Trigonal Ga3B2As4Sb from first principles

The starting structure is that of GaAs (F-43m), with 1/5 of the As replaced by Sb and 2/5 of the Ga replaced by B in one ordered arrangement.

How was it computed?
The geometry is from PBE (VASP, 520 eV cutoff) under symmetry constraints. Values from the machine-learned potential MACE-MPA-0+D3(BJ) follow a separate relaxation.

Computing times, on virtual CPUs of a shared server
Method | k-points | One run
PBE (VASP) | 7×7×7 | 4.4 min on 2 CPUs
MACE-MPA-0+D3(BJ) | n/a | under 1 s on 1 CPU
One run is the wall time to compute the 10-atom cell from scratch, at fixed geometry with those k-points, plus any analysis of its bands, orbitals and charges, which differs between methods.

Where are the atoms?
The crystal is trigonal (R3m). Its primitive cell in JSON:
{"lattice_angstrom": [[1.9353, 3.3521, 0.0], [-1.9353, 3.3521, 0.0], [0.0, -2.2347, 16.0417]], "species": ["B", "B", "Ga", "Ga", "Ga", "As", "As", "As", "As", "Sb"], "fractional": [[0.0051, 0.0051, 0.0153], [0.3947, 0.3947, 0.1842], [0.6093, 0.6093, 0.8279], [0.1956, 0.1956, 0.5869], [0.7923, 0.7923, 0.377], [0.9617, 0.9617, 0.885], [0.1449, 0.1449, 0.4347], [0.7408, 0.7408, 0.2225], [0.3515, 0.3515, 0.0544], [0.5541, 0.5541, 0.6623]]}

B has 4 As at 2.08 to 2.32 Å.

What is known of its stability?
At 0 K, PBE finds no imaginary vibration at the zone centre. In PBE it is unstable against its elements.

What does the calculation predict?
Property | PBE | MACE-MPA-0+D3(BJ)
Formation energy (eV/atom) | 0.084 | 0.082
Volume per atom (Å³) | 20.81 | 19.69
Bulk modulus (GPa) | 70 | 68
Shear modulus (GPa) | 46 | 25
Highest TO phonon at Γ (cm⁻¹) | 630 | 481

It has no band gap in PBE.